Relaxed structures: MoW7

In MoW7, every Mo atom was replaced by Ti or Nb. Each began in the structure of MoW7, and the atoms and the lattice relaxed within its symmetry.

MoW7 (P4/mmm), relaxed in BEEF-vdW (VASP):
{"group": "P4/mmm", "cell": {"a": 4.505, "c": 6.37}, "sites": [["Mo", "1a", 0, 0, 0], ["W", "1b", 0, 0, 0.5], ["W", "1c", 0.5, 0.5, 0], ["W", "1d", 0.5, 0.5, 0.5], ["W", "4i", 0, 0.5, 0.2496]]}

TiW7 (P4/mmm), relaxed in r2SCAN (VASP):
{"group": "P4/mmm", "cell": {"a": 4.48, "c": 6.333}, "sites": [["Ti", "1a", 0, 0, 0], ["W", "1b", 0, 0, 0.5], ["W", "1c", 0.5, 0.5, 0], ["W", "1d", 0.5, 0.5, 0.5], ["W", "4i", 0, 0.5, 0.2508]]}

TiW7 (P4/mmm), relaxed in PBEsol (VASP):
{"group": "P4/mmm", "cell": {"a": 4.453, "c": 6.296}, "sites": [["Ti", "1a", 0, 0, 0], ["W", "1b", 0, 0, 0.5], ["W", "1c", 0.5, 0.5, 0], ["W", "1d", 0.5, 0.5, 0.5], ["W", "4i", 0, 0.5, 0.25]]}

TiW7 (P4/mmm), relaxed in BEEF-vdW (VASP):
{"group": "P4/mmm", "cell": {"a": 4.5, "c": 6.361}, "sites": [["Ti", "1a", 0, 0, 0], ["W", "1b", 0, 0, 0.5], ["W", "1c", 0.5, 0.5, 0], ["W", "1d", 0.5, 0.5, 0.5], ["W", "4i", 0, 0.5, 0.2502]]}

NbW7 (P4/mmm), relaxed in r2SCAN (VASP):
{"group": "P4/mmm", "cell": {"a": 4.505, "c": 6.37}, "sites": [["Nb", "1a", 0, 0, 0], ["W", "1b", 0, 0, 0.5], ["W", "1c", 0.5, 0.5, 0], ["W", "1d", 0.5, 0.5, 0.5], ["W", "4i", 0, 0.5, 0.2519]]}

NbW7 (P4/mmm), relaxed in PBEsol (VASP):
{"group": "P4/mmm", "cell": {"a": 4.48, "c": 6.333}, "sites": [["Nb", "1a", 0, 0, 0], ["W", "1b", 0, 0, 0.5], ["W", "1c", 0.5, 0.5, 0], ["W", "1d", 0.5, 0.5, 0.5], ["W", "4i", 0, 0.5, 0.2516]]}

NbW7 (P4/mmm), relaxed in BEEF-vdW (VASP):
{"group": "P4/mmm", "cell": {"a": 4.526, "c": 6.399}, "sites": [["Nb", "1a", 0, 0, 0], ["W", "1b", 0, 0, 0.5], ["W", "1c", 0.5, 0.5, 0], ["W", "1d", 0.5, 0.5, 0.5], ["W", "4i", 0, 0.5, 0.2517]]}
